Relaxed structures: IrRhZnGa

In IrRhZnGa, every Zn atom was replaced by Cu, Ag, Cd or Hg. Each began in the structure of IrRhZnGa, and the atoms and the lattice relaxed within its symmetry.

IrRhZnGa (F-43m), relaxed in vdW-DF2 (SIESTA):
{"group": "F-43m", "cell": {"a": 6.246}, "sites": [["Ga", "4d", 0.25, 0.25, 0.75], ["Ir", "4b", 0, 0, 0.5], ["Rh", "4a", 0, 0, 0], ["Zn", "4c", 0.25, 0.25, 0.25]]}

IrRhCuGa (F-43m), relaxed in PBEsol (our DFT code):
{"group": "F-43m", "cell": {"a": 5.934}, "sites": [["Cu", "4d", 0.25, 0.25, 0.75], ["Ga", "4c", 0.25, 0.25, 0.25], ["Ir", "4b", 0, 0, 0.5], ["Rh", "4a", 0, 0, 0]]}

IrRhCuGa (F-43m), relaxed in optB86b-vdW (VASP):
{"group": "F-43m", "cell": {"a": 5.976}, "sites": [["Cu", "4c", 0.25, 0.25, 0.25], ["Ga", "4d", 0.25, 0.25, 0.75], ["Ir", "4b", 0, 0, 0.5], ["Rh", "4a", 0, 0, 0]]}

IrRhCuGa (F-43m), relaxed in HSE06 (our DFT code):
{"group": "F-43m", "cell": {"a": 5.955}, "sites": [["Cu", "4d", 0.25, 0.25, 0.75], ["Ga", "4c", 0.25, 0.25, 0.25], ["Ir", "4b", 0, 0, 0.5], ["Rh", "4a", 0, 0, 0]]}

IrRhAgGa (F-43m), relaxed in PBEsol (our DFT code):
{"group": "F-43m", "cell": {"a": 6.133}, "sites": [["Ag", "4c", 0.25, 0.25, 0.25], ["Ga", "4d", 0.25, 0.25, 0.75], ["Ir", "4b", 0, 0, 0.5], ["Rh", "4a", 0, 0, 0]]}

IrRhAgGa (F-43m), relaxed in optB86b-vdW (VASP):
{"group": "F-43m", "cell": {"a": 6.176}, "sites": [["Ag", "4c", 0.25, 0.25, 0.25], ["Ga", "4d", 0.25, 0.25, 0.75], ["Ir", "4b", 0, 0, 0.5], ["Rh", "4a", 0, 0, 0]]}

IrRhAgGa (F-43m), relaxed in HSE06 (our DFT code):
{"group": "F-43m", "cell": {"a": 6.158}, "sites": [["Ag", "4d", 0.25, 0.25, 0.75], ["Ga", "4c", 0.25, 0.25, 0.25], ["Ir", "4b", 0, 0, 0.5], ["Rh", "4a", 0, 0, 0]]}

IrRhCdGa (F-43m), relaxed in PBEsol (our DFT code):
{"group": "F-43m", "cell": {"a": 6.186}, "sites": [["Cd", "4c", 0.25, 0.25, 0.25], ["Ga", "4d", 0.25, 0.25, 0.75], ["Ir", "4b", 0, 0, 0.5], ["Rh", "4a", 0, 0, 0]]}

IrRhCdGa (F-43m), relaxed in optB86b-vdW (VASP):
{"group": "F-43m", "cell": {"a": 6.239}, "sites": [["Cd", "4d", 0.25, 0.25, 0.75], ["Ga", "4c", 0.25, 0.25, 0.25], ["Ir", "4b", 0, 0, 0.5], ["Rh", "4a", 0, 0, 0]]}

IrRhCdGa (F-43m), relaxed in HSE06 (our DFT code):
{"group": "F-43m", "cell": {"a": 6.206}, "sites": [["Cd", "4c", 0.25, 0.25, 0.25], ["Ga", "4d", 0.25, 0.25, 0.75], ["Ir", "4b", 0, 0, 0.5], ["Rh", "4a", 0, 0, 0]]}

IrRhHgGa (F-43m), relaxed in PBEsol (our DFT code):
{"group": "F-43m", "cell": {"a": 6.236}, "sites": [["Ga", "4d", 0.25, 0.25, 0.75], ["Hg", "4c", 0.25, 0.25, 0.25], ["Ir", "4b", 0, 0, 0.5], ["Rh", "4a", 0, 0, 0]]}

IrRhHgGa (F-43m), relaxed in optB86b-vdW (VASP):
{"group": "F-43m", "cell": {"a": 6.295}, "sites": [["Ga", "4c", 0.25, 0.25, 0.25], ["Hg", "4d", 0.25, 0.25, 0.75], ["Ir", "4b", 0, 0, 0.5], ["Rh", "4a", 0, 0, 0]]}

IrRhHgGa (F-43m), relaxed in HSE06 (our DFT code):
{"group": "F-43m", "cell": {"a": 6.253}, "sites": [["Ga", "4c", 0.25, 0.25, 0.25], ["Hg", "4d", 0.25, 0.25, 0.75], ["Ir", "4b", 0, 0, 0.5], ["Rh", "4a", 0, 0, 0]]}

IrRhHgGa (F-43m), relaxed in vdW-DF2 (SIESTA):
{"group": "F-43m", "cell": {"a": 6.565}, "sites": [["Ga", "4d", 0.25, 0.25, 0.75], ["Hg", "4c", 0.25, 0.25, 0.25], ["Ir", "4b", 0, 0, 0.5], ["Rh", "4a", 0, 0, 0]]}

IrRhAgGa (F-43m), held on the lattice of IrRhZnGa, relaxed in r2SCAN (our DFT code):
{"group": "F-43m", "cell": {"a": 5.997}, "sites": [["Ag", "4c", 0.25, 0.25, 0.25], ["Ga", "4d", 0.25, 0.25, 0.75], ["Ir", "4b", 0, 0, 0.5], ["Rh", "4a", 0, 0, 0]]}

IrRhAgGa (F-43m), held on the lattice of IrRhZnGa, relaxed in PBEsol (our DFT code):
{"group": "F-43m", "cell": {"a": 5.978}, "sites": [["Ag", "4d", 0.25, 0.25, 0.75], ["Ga", "4c", 0.25, 0.25, 0.25], ["Ir", "4b", 0, 0, 0.5], ["Rh", "4a", 0, 0, 0]]}

IrRhAgGa (F-43m), held on the lattice of IrRhZnGa, relaxed in optB86b-vdW (VASP):
{"group": "F-43m", "cell": {"a": 6.021}, "sites": [["Ag", "4c", 0.25, 0.25, 0.25], ["Ga", "4d", 0.25, 0.25, 0.75], ["Ir", "4b", 0, 0, 0.5], ["Rh", "4a", 0, 0, 0]]}

IrRhAgGa (F-43m), held on the lattice of IrRhZnGa, relaxed in HSE06 (our DFT code):
{"group": "F-43m", "cell": {"a": 5.996}, "sites": [["Ag", "4c", 0.25, 0.25, 0.25], ["Ga", "4d", 0.25, 0.25, 0.75], ["Ir", "4b", 0, 0, 0.5], ["Rh", "4a", 0, 0, 0]]}
